Nb3WAl2C2 (P3m1)

Nb3WAl2C2 was built from Ti3WAl2C2 (P3m1; itself made from Ti2AlC by substitution) by replacing Ti by Nb.

The DFT code relaxed the cell in PBEsol, with the DFT code's soft PAW datasets, plane waves to 420 eV, Gaussian smearing of 0.1 eV. A copy was also relaxed with the machine-learned potential PET-MAD-S 1.6.

Computing times, on virtual CPUs of a shared Intel Xeon (Granite Rapids) server
Method | k-points | One run
PBEsol | 14×14×3 | 72 s on 1 CPU
r2SCAN | 14×14×3 | 42 s on 1 CPU
PET-MAD-S 1.6 | n/a | under 1 s on 1 CPU
One run is the wall time to compute the 8-atom cell from scratch, at fixed geometry with those k-points, plus any analysis of its bands, orbitals and charges, which differs between methods.

The formation energy's elemental references include diamond-cubic C. The resistivity is only the part that phonons cause in a perfect, ordered crystal, by the Boltzmann equation with harmonic phonons and no thermal expansion. In tests, half of 39 compounds measured 1.2 to 2 times PBEsol's, in part from their defects. A third measured more, carbides often several times as much, and a few somewhat less. Spin-orbit coupling is left out, and can matter with W: in tests with Ta, W, Re, Ir and Pt, leaving it out put the resistivity 4 to 36% low. The mean over directions is the inverse of the mean conductivity, and is near a polycrystal's value.

data_Nb3WAl2C2
_symmetry_space_group_name_H-M 'P3m1'
_symmetry_Int_Tables_number 156
_cell_length_a 3.07
_cell_length_b 3.07
_cell_length_c 13.719
_cell_angle_alpha 90
_cell_angle_beta 90
_cell_angle_gamma 120
loop_
_atom_site_label
_atom_site_fract_x
_atom_site_fract_y
_atom_site_fract_z
C1 0.6667 0.3333 0.9982
C2 0.6667 0.3333 0.5056
Al1 0 0 0.7449
Al2 0.3333 0.6667 0.2514
Nb1 0 0 0.0887
Nb2 0.3333 0.6667 0.9075
Nb3 0 0 0.4146
W1 0.3333 0.6667 0.589

At 0 K, PBEsol finds no imaginary vibration in a supercell of 144 atoms.

Method | Formation energy (eV/atom) | Volume per atom (Å³) | Resistivity from phonons at 300 K (mean over directions), in μΩ cm | Bulk modulus (GPa)
PBEsol | −0.464 | 13.99 | 17.9 | n/a
PET-MAD-S 1.6 | −0.471 | 14.19 | n/a | 187

It has no band gap in PBEsol, and the states at the Fermi level are mainly Nb d and W d.